Relaxed structures: HfV2O7

In HfV2O7, one V atom in 8 was replaced by Ag or In. All runs used one cell of 40 atoms, in which the atoms and the lattice relaxed.

Ag substituting for V in HfV2O7 (Pa-3), 1 in 8, spin-polarized, relaxed in HSE06:
40
Lattice="8.9056 0.1174 0.1235 0.1172 8.6636 -0.331 0.1227 -0.3302 8.7573" pbc="T T T"
O 7.124 8.047 0.277
O 6.207 3.703 0.449
O 4.389 0.382 0.525
O 5.029 6.337 0.506
O 8.243 1.919 0.915
V 7.836 3.535 0.868
V 5.581 7.865 0.885
O 0.87 7.889 1.435
O 3.612 4.503 1.825
O 8.084 4.162 2.383
O 5.543 8.172 2.521
V 1.217 7.523 3.038
O 1.741 2.99 3.13
Ag 3.629 3.273 3.341
O 1.055 5.898 3.347
O 2.769 8.049 3.498
O 5.459 3.811 3.892
Hf 0.318 4.026 4.004
O 8.912 8.447 4.127
Hf 4.614 8.356 4.349
O 3.699 1.811 4.639
O 5.077 6.459 4.708
O 8.339 2.443 4.995
V 5.872 4.98 5.043
O 7.511 5.174 4.972
O 6.246 0.642 5.248
V 7.899 0.899 5.464
O 1.238 4.429 5.827
O 3.813 -0.107 6.609
O 5.371 4.52 6.635
O 8.325 0.568 7.05
V 1.171 4.959 7.413
O 0.647 6.552 7.468
V 3.509 0.719 8.025
O 3.899 2.342 7.953
O 2.71 4.887 8.068
O 1.909 0.524 8.425
Hf 4.626 4.198 8.429
O 8.975 4.059 8.46
Hf 9.099 8.445 8.542

Ag substituting for V in HfV2O7 (Pa-3), 1 in 8, spin-polarized, relaxed in PBEsol:
40
Lattice="8.9197 0.1201 0.1367 0.1194 8.6598 -0.3214 0.136 -0.3213 8.7355" pbc="T T T"
Hf 9.009 8.752 -0.175
O 4.529 0.434 0.345
O 7.189 7.959 0.311
O 6.207 3.712 0.446
O 4.971 6.377 0.58
O 8.217 1.876 0.936
V 7.838 3.515 0.895
V 5.606 7.907 0.87
O 0.877 7.807 1.415
O 3.698 4.342 1.801
O 8.076 4.128 2.436
O 5.536 8.335 2.494
V 1.246 7.457 3.029
O 1.719 2.946 3.147
Ag 3.623 3.256 3.342
O 1.086 5.813 3.347
O 2.815 7.967 3.439
O 5.45 3.863 3.901
Hf 0.286 4.015 4.036
O 8.971 8.402 4.148
Hf 4.618 8.44 4.32
O 3.833 1.823 4.533
O 5.127 6.543 4.72
O 8.351 2.427 4.988
O 7.543 5.168 5.018
V 5.869 5.03 5.079
O 6.291 0.573 5.311
V 7.952 0.861 5.479
O 1.265 4.384 5.826
O 3.65 0.023 6.485
O 5.348 4.595 6.677
O 8.42 0.574 7.074
V 1.18 4.971 7.408
O 0.637 6.572 7.405
O 3.837 2.435 7.912
V 3.493 0.792 7.976
O 2.722 4.966 8.085
O 1.939 0.535 8.544
O 9.013 4.063 8.492
Hf 4.609 4.239 8.501

Ag substituting for V in HfV2O7 (Pa-3), 1 in 8, spin-polarized, relaxed in r2SCAN:
40
Lattice="8.8784 0.1051 0.1486 0.1063 8.5486 -0.3827 0.1484 -0.3794 8.7345" pbc="T T T"
Hf 8.916 8.6 -0.22
O 7.104 7.772 0.259
O 4.469 0.356 0.375
O 6.228 3.681 0.367
O 4.901 6.224 0.73
V 7.841 3.461 0.858
V 5.55 7.769 0.891
O 8.145 1.811 1.005
O 0.824 7.649 1.359
O 3.519 4.256 1.688
O 8.077 4.139 2.367
O 5.528 8.314 2.483
V 1.21 7.372 2.981
O 1.743 2.804 3.109
Ag 3.642 3.184 3.313
O 1.17 5.737 3.336
O 2.752 7.994 3.376
O 5.503 3.714 3.837
Hf 0.347 3.908 3.948
O 8.823 8.232 4.095
Hf 4.565 8.276 4.299
O 5.077 6.381 4.586
O 3.826 1.88 4.744
O 7.546 5.112 4.946
O 8.279 2.37 4.978
V 5.892 4.913 4.997
O 6.191 0.581 5.411
V 7.87 0.827 5.511
O 1.329 4.243 5.743
O 3.572 -0.138 6.528
O 5.389 4.505 6.611
O 8.379 0.546 7.095
V 1.23 4.835 7.317
O 0.608 6.408 7.3
O 3.837 2.312 7.909
V 3.46 0.671 7.999
O 2.782 4.92 7.955
O 0.205 3.752 8.282
Hf 4.634 4.118 8.409
O 1.914 0.471 8.592

In substituting for V in HfV2O7 (Pa-3), 1 in 8, spin-polarized, relaxed in HSE06:
{"group": "R3", "cell": {"a": 12.615, "c": 15.444}, "sites": [["Hf", "3a", 0, 0, 0.9969], ["Hf", "9b", 0.1689, 0.8232, 0.3302], ["In", "3a", 0, 0, 0.3838], ["O", "3a", 0, 0, 0.5134], ["O", "9b", 0.0045, 0.6508, 0.0636], ["O", "9b", 0.0077, 0.8696, 0.0759], ["O", "9b", 0.0364, 0.3601, 0.2661], ["O", "9b", 0.0379, 0.1672, 0.3481], ["O", "9b", 0.0407, 0.5939, 0.8825], ["O", "9b", 0.117, 0.3701, 0.4493], ["O", "9b", 0.141, 0.1043, 0.6556], ["O", "9b", 0.1427, 0.0109, 0.9235], ["O", "9b", 0.1623, 0.3384, 0.8343], ["V", "3a", 0, 0, 0.6205], ["V", "9b", 0.0091, 0.2571, 0.8705], ["V", "9b", 0.0959, 0.6865, 0.7955]]}

In substituting for V in HfV2O7 (Pa-3), 1 in 8, spin-polarized, relaxed in PBEsol:
{"group": "R3", "cell": {"a": 12.727, "c": 15.337}, "sites": [["Hf", "3a", 0, 0, 0.0054], ["Hf", "9b", 0.1744, 0.8226, 0.3326], ["In", "3a", 0, 0, 0.363], ["O", "3a", 0, 0, 0.4956], ["O", "9b", 0.0055, 0.8686, 0.0817], ["O", "9b", 0.0241, 0.6796, 0.3978], ["O", "9b", 0.0263, 0.589, 0.8811], ["O", "9b", 0.0351, 0.3629, 0.2727], ["O", "9b", 0.0729, 0.1741, 0.3318], ["O", "9b", 0.1214, 0.3779, 0.452], ["O", "9b", 0.1391, 0.1061, 0.642], ["O", "9b", 0.1401, 0.0103, 0.9306], ["O", "9b", 0.1627, 0.3395, 0.8452], ["V", "3a", 0, 0, 0.6046], ["V", "9b", 0.0091, 0.2543, 0.8767], ["V", "9b", 0.0961, 0.6905, 0.7996]]}

In substituting for V in HfV2O7 (Pa-3), 1 in 8, spin-polarized, relaxed in r2SCAN:
{"group": "R3", "cell": {"a": 12.607, "c": 15.49}, "sites": [["Hf", "3a", 0, 0, 0.9969], ["Hf", "9b", 0.1684, 0.8227, 0.3303], ["In", "3a", 0, 0, 0.3828], ["O", "3a", 0, 0, 0.5126], ["O", "9b", 0.0044, 0.6513, 0.0629], ["O", "9b", 0.0099, 0.872, 0.0759], ["O", "9b", 0.0389, 0.5927, 0.8824], ["O", "9b", 0.0392, 0.3645, 0.2673], ["O", "9b", 0.041, 0.1685, 0.3461], ["O", "9b", 0.1174, 0.3687, 0.4492], ["O", "9b", 0.1406, 0.1075, 0.6564], ["O", "9b", 0.143, 0.0127, 0.9236], ["O", "9b", 0.1615, 0.3402, 0.835], ["V", "3a", 0, 0, 0.6204], ["V", "9b", 0.0076, 0.2571, 0.871], ["V", "9b", 0.0967, 0.6866, 0.7956]]}
